Relaxed structures: RuPt6Pd

One point defect at a time was put into RuPt6Pd: Pd vacancy; Pt vacancy (next to 8 Pt and 4 Ru); Pt vacancy (next to 2 Pd, 8 Pt and 2 Ru). The perfect cell has 32 atoms. Its lattice was held, and the atoms relaxed.

RuPt6Pd (P4/mmm), relaxed in r2SCAN:
{"group": "P4/mmm", "cell": {"a": 3.91, "c": 7.845}, "sites": [["Pd", "1b", 0, 0, 0.5], ["Pt", "1c", 0.5, 0.5, 0], ["Pt", "1d", 0.5, 0.5, 0.5], ["Pt", "4i", 0, 0.5, 0.2441], ["Ru", "1a", 0, 0, 0]]}

RuPt6Pd (P4/mmm), relaxed in PBEsol:
{"group": "P4/mmm", "cell": {"a": 3.887, "c": 7.799}, "sites": [["Pd", "1b", 0, 0, 0.5], ["Pt", "1c", 0.5, 0.5, 0], ["Pt", "1d", 0.5, 0.5, 0.5], ["Pt", "4i", 0, 0.5, 0.2446], ["Ru", "1a", 0, 0, 0]]}

A neutral Pd vacancy in RuPt6Pd (P4/mmm), 32-atom cell, relaxed in r2SCAN:
{"group": "I4/mmm", "cell": {"a": 7.819, "c": 15.689}, "sites": [["Pd", "2b", 0, 0, 0.5], ["Pd", "4c", 0, 0.5, 0], ["Pt", "8f", 0.25, 0.25, 0.25], ["Pt", "8h", 0.2433, 0.2433, 0], ["Pt", "16n", 0, 0.245, 0.1259], ["Pt", "16n", 0, 0.2517, 0.3731], ["Ru", "4d", 0, 0.5, 0.25], ["Ru", "4e", 0, 0, 0.2505]]}

A neutral Pd vacancy in RuPt6Pd (P4/mmm), 32-atom cell, relaxed in PBEsol:
{"group": "I4/mmm", "cell": {"a": 7.774, "c": 15.598}, "sites": [["Pd", "2b", 0, 0, 0.5], ["Pd", "4c", 0, 0.5, 0], ["Pt", "8f", 0.25, 0.25, 0.25], ["Pt", "8h", 0.2438, 0.2438, 0], ["Pt", "16n", 0, 0.2453, 0.1258], ["Pt", "16n", 0, 0.2516, 0.3732], ["Ru", "4d", 0, 0.5, 0.25], ["Ru", "4e", 0, 0, 0.2504]]}

A neutral Pt vacancy (next to 8 Pt and 4 Ru) in RuPt6Pd (P4/mmm), 32-atom cell, relaxed in r2SCAN:
{"group": "I4/mmm", "cell": {"a": 7.819, "c": 15.689}, "sites": [["Pd", "8f", 0.25, 0.25, 0.25], ["Pt", "2a", 0, 0, 0], ["Pt", "4c", 0, 0.5, 0], ["Pt", "4d", 0, 0.5, 0.25], ["Pt", "4e", 0, 0, 0.2508], ["Pt", "16n", 0, 0.2421, 0.383], ["Pt", "16n", 0, 0.2524, 0.1228], ["Ru", "8h", 0.2484, 0.2484, 0.5]]}

A neutral Pt vacancy (next to 8 Pt and 4 Ru) in RuPt6Pd (P4/mmm), 32-atom cell, relaxed in PBEsol:
{"group": "I4/mmm", "cell": {"a": 7.774, "c": 15.598}, "sites": [["Pd", "8f", 0.25, 0.25, 0.25], ["Pt", "2a", 0, 0, 0], ["Pt", "4c", 0, 0.5, 0], ["Pt", "4d", 0, 0.5, 0.25], ["Pt", "4e", 0, 0, 0.2512], ["Pt", "16n", 0, 0.2427, 0.3827], ["Pt", "16n", 0, 0.2522, 0.1231], ["Ru", "8h", 0.249, 0.249, 0.5]]}

A neutral Pt vacancy (next to 2 Pd, 8 Pt and 2 Ru) in RuPt6Pd (P4/mmm), 32-atom cell, relaxed in r2SCAN:
{"group": "Imm2", "cell": {"a": 7.819, "b": 7.819, "c": 15.689}, "sites": [["Pd", "4c", 0.244, 0, 0.4968], ["Pd", "4c", 0.2456, 0.5, 0.5003], ["Pt", "2a", 0, 0, 0.1261], ["Pt", "2a", 0, 0, 0.628], ["Pt", "2a", 0, 0, 0.8735], ["Pt", "2b", 0, 0.5, 0.1271], ["Pt", "2b", 0, 0.5, 0.3713], ["Pt", "2b", 0, 0.5, 0.6314], ["Pt", "2b", 0, 0.5, 0.8713], ["Pt", "4d", 0, 0.2376, 0.2533], ["Pt", "4d", 0, 0.2459, 0.4975], ["Pt", "4d", 0, 0.2469, 0.7523], ["Pt", "4d", 0, 0.2508, 0.9979], ["Pt", "8e", 0.2434, 0.2441, 0.3717], ["Pt", "8e", 0.2494, 0.2521, 0.1281], ["Ru", "4c", 0.2457, 0.5, 0.2508], ["Ru", "4c", 0.2476, 0, 0.2509]]}

A neutral Pt vacancy (next to 2 Pd, 8 Pt and 2 Ru) in RuPt6Pd (P4/mmm), 32-atom cell, relaxed in PBEsol:
{"group": "Imm2", "cell": {"a": 7.774, "b": 7.774, "c": 15.598}, "sites": [["Pd", "4c", 0.2445, 0, 0.497], ["Pd", "4c", 0.2463, 0.5, 0.5002], ["Pt", "2a", 0, 0, 0.1263], ["Pt", "2a", 0, 0, 0.6276], ["Pt", "2a", 0, 0, 0.8735], ["Pt", "2b", 0, 0.5, 0.1273], ["Pt", "2b", 0, 0.5, 0.3717], ["Pt", "2b", 0, 0.5, 0.6308], ["Pt", "2b", 0, 0.5, 0.8716], ["Pt", "4d", 0, 0.2387, 0.2532], ["Pt", "4d", 0, 0.2463, 0.4976], ["Pt", "4d", 0, 0.2474, 0.752], ["Pt", "4d", 0, 0.251, 0.9983], ["Pt", "8e", 0.244, 0.2444, 0.372], ["Pt", "8e", 0.2495, 0.2518, 0.1278], ["Ru", "4c", 0.2465, 0.5, 0.2508], ["Ru", "4c", 0.2478, 0, 0.2508]]}
